Relaxed structures: NbWSe4

One point defect at a time was put into NbWSe4: Se vacancy (next to 3 Nb); Nb vacancy; Nb-on-W antisite. The perfect cell has 24 atoms. Its lattice was held, and the atoms relaxed.

A neutral Se vacancy (next to 3 Nb) in NbWSe4 (P-6m2), 24-atom cell, relaxed in PBE+D3(BJ) (GPAW):
{"group": "P3m1", "cell": {"a": 6.691, "c": 12.638}, "sites": [["Nb", "1c", "2/3", "1/3", 0.497], ["Nb", "3d", 0.1818, 0.3636, 0.497], ["Se", "1a", 0, 0, 0.3875], ["Se", "1c", "2/3", "1/3", 0.1314], ["Se", "1c", "2/3", "1/3", 0.8693], ["Se", "3d", 0.0005, 0.5003, 0.3587], ["Se", "3d", 0.1662, 0.3324, 0.1318], ["Se", "3d", 0.1666, 0.3332, 0.8691], ["Se", "3d", 0.5013, 0.0027, 0.636], ["W", "1a", 0, 0, 0.0003], ["W", "3d", 0.0002, 0.5001, 0.0006]]}

A neutral Nb vacancy in NbWSe4 (P-6m2), 24-atom cell, relaxed in PBE+D3(BJ) (GPAW):
{"group": "P-6m2", "cell": {"a": 6.691, "c": 12.638}, "sites": [["Nb", "3k", 0.5056, 0.0113, 0.5], ["Se", "2g", 0, 0, 0.1309], ["Se", "2h", "1/3", "2/3", 0.3688], ["Se", "6n", 0.0004, 0.5002, 0.1312], ["Se", "6n", 0.3349, 0.1674, 0.3652], ["W", "1c", "1/3", "2/3", 0], ["W", "3j", 0.3337, 0.1668, 0]]}

A neutral Nb-on-W antisite in NbWSe4 (P-6m2), 24-atom cell, relaxed in PBE+D3(BJ) (GPAW):
{"group": "P-6m2", "cell": {"a": 6.691, "c": 12.638}, "sites": [["Nb", "1a", 0, 0, 0], ["Nb", "1f", "2/3", "1/3", 0.5], ["Nb", "3k", 0.1667, 0.3333, 0.5], ["Se", "2g", 0, 0, 0.3649], ["Se", "2i", "2/3", "1/3", 0.1302], ["Se", "6n", 0, 0.5, 0.3648], ["Se", "6n", 0.1687, 0.3373, 0.1326], ["W", "3j", 0.0024, 0.5012, 0]]}
